Relaxed structures: ZrAgZn2

One point defect at a time was put into ZrAgZn2: Zn-on-Zr antisite; Zr-on-Ag antisite. The perfect cell has 32 atoms. Its lattice was held, and the atoms relaxed.

ZrAgZn2 (P4/mmm), relaxed in r2SCAN:
{"group": "P4/mmm", "cell": {"a": 3.128, "c": 6.904}, "sites": [["Ag", "1b", 0, 0, 0.5], ["Zn", "2h", 0.5, 0.5, 0.2716], ["Zr", "1a", 0, 0, 0]]}

ZrAgZn2 (P4/mmm), relaxed in PBEsol:
{"group": "P4/mmm", "cell": {"a": 3.1, "c": 6.848}, "sites": [["Ag", "1b", 0, 0, 0.5], ["Zn", "2h", 0.5, 0.5, 0.2713], ["Zr", "1a", 0, 0, 0]]}

ZrAgZn2 (P4/mmm), relaxed in r2SCAN+D3(BJ)-ATM:
{"group": "P4/mmm", "cell": {"a": 3.116, "c": 6.879}, "sites": [["Ag", "1b", 0, 0, 0.5], ["Zn", "2h", 0.5, 0.5, 0.2719], ["Zr", "1a", 0, 0, 0]]}

A neutral Zn-on-Zr antisite in ZrAgZn2 (P4/mmm), 32-atom cell, relaxed in r2SCAN:
{"group": "I4/mmm", "cell": {"a": 8.849, "c": 13.808}, "sites": [["Ag", "4d", 0, 0.5, 0.25], ["Ag", "4e", 0, 0, 0.2539], ["Ag", "8f", 0.25, 0.25, 0.25], ["Zn", "2a", 0, 0, 0], ["Zn", "16n", 0, 0.2468, 0.1368], ["Zn", "16n", 0, 0.2487, 0.3667], ["Zr", "2b", 0, 0, 0.5], ["Zr", "4c", 0, 0.5, 0], ["Zr", "8h", 0.2414, 0.2414, 0]]}

A neutral Zn-on-Zr antisite in ZrAgZn2 (P4/mmm), 32-atom cell, relaxed in PBEsol:
{"group": "I4/mmm", "cell": {"a": 8.767, "c": 13.696}, "sites": [["Ag", "4d", 0, 0.5, 0.25], ["Ag", "4e", 0, 0, 0.2547], ["Ag", "8f", 0.25, 0.25, 0.25], ["Zn", "2a", 0, 0, 0], ["Zn", "16n", 0, 0.2461, 0.1365], ["Zn", "16n", 0, 0.2493, 0.3667], ["Zr", "2b", 0, 0, 0.5], ["Zr", "4c", 0, 0.5, 0], ["Zr", "8h", 0.2419, 0.2419, 0]]}

A neutral Zn-on-Zr antisite in ZrAgZn2 (P4/mmm), 32-atom cell, relaxed in r2SCAN+D3(BJ)-ATM:
{"group": "I4/mmm", "cell": {"a": 8.813, "c": 13.758}, "sites": [["Ag", "4d", 0, 0.5, 0.25], ["Ag", "4e", 0, 0, 0.2538], ["Ag", "8f", 0.25, 0.25, 0.25], ["Zn", "2a", 0, 0, 0], ["Zn", "16n", 0, 0.2466, 0.1368], ["Zn", "16n", 0, 0.2487, 0.3665], ["Zr", "2b", 0, 0, 0.5], ["Zr", "4c", 0, 0.5, 0], ["Zr", "8h", 0.2415, 0.2415, 0]]}

A neutral Zr-on-Ag antisite in ZrAgZn2 (P4/mmm), 32-atom cell, relaxed in r2SCAN:
{"group": "I4/mmm", "cell": {"a": 8.849, "c": 13.808}, "sites": [["Ag", "2a", 0, 0, 0], ["Ag", "4c", 0, 0.5, 0], ["Ag", "8h", 0.2496, 0.2496, 0], ["Zn", "16n", 0, 0.2511, 0.1144], ["Zn", "16n", 0, 0.2581, 0.3844], ["Zr", "2b", 0, 0, 0.5], ["Zr", "4d", 0, 0.5, 0.25], ["Zr", "4e", 0, 0, 0.2473], ["Zr", "8f", 0.25, 0.25, 0.25]]}

A neutral Zr-on-Ag antisite in ZrAgZn2 (P4/mmm), 32-atom cell, relaxed in PBEsol:
{"group": "I4/mmm", "cell": {"a": 8.767, "c": 13.696}, "sites": [["Ag", "2a", 0, 0, 0], ["Ag", "4c", 0, 0.5, 0], ["Ag", "8h", 0.25, 0.25, 0], ["Zn", "16n", 0, 0.251, 0.1145], ["Zn", "16n", 0, 0.2577, 0.384], ["Zr", "2b", 0, 0, 0.5], ["Zr", "4d", 0, 0.5, 0.25], ["Zr", "4e", 0, 0, 0.2477], ["Zr", "8f", 0.25, 0.25, 0.25]]}

A neutral Zr-on-Ag antisite in ZrAgZn2 (P4/mmm), 32-atom cell, relaxed in r2SCAN+D3(BJ)-ATM:
{"group": "I4/mmm", "cell": {"a": 8.813, "c": 13.758}, "sites": [["Ag", "2a", 0, 0, 0], ["Ag", "4c", 0, 0.5, 0], ["Ag", "8h", 0.2495, 0.2495, 0], ["Zn", "16n", 0, 0.2511, 0.1143], ["Zn", "16n", 0, 0.258, 0.3845], ["Zr", "2b", 0, 0, 0.5], ["Zr", "4d", 0, 0.5, 0.25], ["Zr", "4e", 0, 0, 0.2472], ["Zr", "8f", 0.25, 0.25, 0.25]]}
